Computed properties of Ta3AsP2 (Fdd2)

Ta3AsP2 was built from Nb3AsP2 (Fdd2; itself made from NbP by substitution) by replacing Nb by Ta.

The geometry is from r2SCAN (our DFT code, 500 eV cutoff) under symmetry constraints. Values from PBEsol (our DFT code), the machine-learned potential PET-MAD-S 1.6 and GAM (VASP) follow a separate relaxation.

Computing times, on virtual CPUs of a shared AMD EPYC server
Method | k-points | One run
r2SCAN (our DFT code) | 6×6×6 | 1.8 min on 1 CPU
PBEsol (our DFT code) | 6×6×6 | 61 s on 1 CPU
GAM (VASP) | 6×6×6 | not given
r2SCAN+SOC (our DFT code) | 6×6×6 | 2.3 min on 2 CPUs
TPSSh (VASP) | 3×3×3 | not given
HSE06 (VASP) | 3×3×3 | not given
PET-MAD-S 1.6 | n/a | under 1 s on 1 CPU
One run is the wall time to compute the 12-atom cell from scratch, at fixed geometry with those k-points, plus any analysis of its bands, orbitals and charges, which differs between methods.

The formation energy's elemental references include orthorhombic P. GAM is a nonseparable gradient functional of the Minnesota family, made for molecules, including those with transition metals.

Property | r2SCAN | PBEsol | PET-MAD-S 1.6 | GAM
Formation energy (eV/atom) | −0.882 | −0.879 | −0.878 | −0.458
Volume per atom (Å³) | 16.26 | 15.96 | 16.23 | 15.38
Bulk modulus (GPa) | n/a | 210 | 173 | 209
Shear modulus (GPa) | n/a | 118 | 102 | 126
Debye temperature from elasticity (K) | n/a | 416 | 387 | 426

It has no band gap in r2SCAN.

At 0 K, r2SCAN finds no imaginary vibration at the zone centre.

data_Ta3AsP2
_symmetry_space_group_name_H-M 'Fdd2'
_symmetry_Int_Tables_number 43
_cell_length_a 4.758
_cell_length_b 14.268
_cell_length_c 11.499
_cell_angle_alpha 90
_cell_angle_beta 90
_cell_angle_gamma 90
loop_
_atom_site_label
_atom_site_fract_x
_atom_site_fract_y
_atom_site_fract_z
P1 0.254 0.0846 0.1663
As1 0 0 0.4157
Ta1 0.0071 0.1685 0.3346
Ta2 0 0 0.8303

Ta has 2 As at 2.57 to 2.58 and 4 P at 2.53 to 2.57 Å.